Relaxed structures: PtAg

Films of PtAg were cut with (0001), (10-10) or (10-11) faces. Each has the bulk's composition, and bare surfaces. Indices refer to the conventional cell of the ordered crystal (P-3m1). On the hexagonal axes of the simpler crystal in which Ag and Pt aren't told apart, (0001) is of the type {0001}, (10-10) is of the type {10-10} and (10-11) is of the type {20-21}. The in-plane lattice was held at the bulk's, and all atoms relaxed.

PtAg (P-3m1), relaxed in r2SCAN:
{"group": "P-3m1", "cell": {"a": 2.784, "c": 9.568}, "sites": [["Ag", "2d", "1/3", "2/3", 0.6268], ["Pt", "2d", "1/3", "2/3", 0.1246]]}

The (0001) surface of PtAg (P-3m1), 9.5 Å film, relaxed in r2SCAN:
4
Lattice="2.7845 0 0 -1.3922 2.4114 0 0 0 20.0799" pbc="T T F"
Ag 1.392 0.804 6.481
Pt 0 1.608 8.849
Pt 1.392 0.804 11.231
Ag 0 1.608 13.599

The (0001) surface of PtAg (P-3m1), 9.5 Å film, relaxed in PBEsol:
4
Lattice="2.7661 0 0 -1.3831 2.3955 0 0 0 20.0799" pbc="T T F"
Ag 1.383 0.799 6.518
Pt 0 1.597 8.865
Pt 1.383 0.799 11.215
Ag 0 1.597 13.562

The (10-10) surface of PtAg (P-3m1), 9.6 Å film, relaxed in r2SCAN:
16
Lattice="2.7845 0 0 0 9.5659 0 0 0 20.981" pbc="T T F"
Ag 1.392 3.927 6.266
Pt 0 1.544 6.864
Ag 0 6.369 7.155
Pt 1.392 8.828 7.199
Ag 0 3.816 8.707
Pt 1.392 1.398 9.225
Pt 0 8.439 9.486
Ag 1.392 6.035 9.755
Ag 1.392 3.531 11.226
Pt 0 1.127 11.495
Pt 1.392 8.168 11.756
Ag 0 5.75 12.274
Pt 1.392 0.738 13.782
Ag 0 3.197 13.826
Pt 0 8.022 14.117
Ag 1.392 5.639 14.715

The (10-10) surface of PtAg (P-3m1), 9.6 Å film, relaxed in PBEsol:
16
Lattice="2.7661 0 0 0 9.4574 0 0 0 20.981" pbc="T T F"
Ag 1.383 3.943 6.314
Pt 0 1.574 6.871
Ag 0 6.332 7.228
Pt 1.383 8.767 7.202
Ag 0 3.793 8.726
Pt 1.383 1.391 9.22
Pt 0 8.376 9.488
Ag 1.383 5.984 9.777
Ag 1.383 3.473 11.204
Pt 0 1.082 11.493
Pt 1.383 8.066 11.761
Ag 0 5.664 12.255
Pt 1.383 0.69 13.779
Ag 0 3.126 13.753
Pt 0 7.883 14.11
Ag 1.383 5.514 14.667

The (10-11) surface of PtAg (P-3m1), 9.3 Å film, relaxed in r2SCAN:
16
Lattice="2.7845 0 0 -1.3922 9.8651 0 0 0 22.0969" pbc="T T F"
Ag 0 6.541 6.442
Pt 0 9.051 7.607
Pt 0 1.466 7.764
Ag 0 4.235 8.217
Ag 1.392 6.827 8.823
Pt 1.392 2.243 9.922
Pt 1.392 9.46 9.958
Ag 1.392 4.88 10.789
Ag 0 7.357 11.308
Pt 0 2.777 12.139
Pt 1.392 0.128 12.175
Ag 0 5.409 13.274
Ag 1.392 8.001 13.88
Pt 0 0.905 14.333
Pt 1.392 3.185 14.49
Ag 1.392 5.695 15.655

The (10-11) surface of PtAg (P-3m1), 9.3 Å film, relaxed in PBEsol:
16
Lattice="2.7661 0 0 -1.3831 9.7561 0 0 0 22.0969" pbc="T T F"
Ag 0 6.436 6.498
Pt 0 8.94 7.619
Pt 0 1.448 7.759
Ag 0 4.183 8.281
Ag 1.383 6.747 8.851
Pt 1.383 2.186 9.932
Pt 1.383 9.365 9.95
Ag 1.383 4.815 10.801
Ag 0 7.286 11.296
Pt 0 2.736 12.147
Pt 1.383 0.159 12.165
Ag 0 5.354 13.246
Ag 1.383 7.918 13.816
Pt 0 0.897 14.337
Pt 1.383 3.161 14.478
Ag 1.383 5.665 15.599
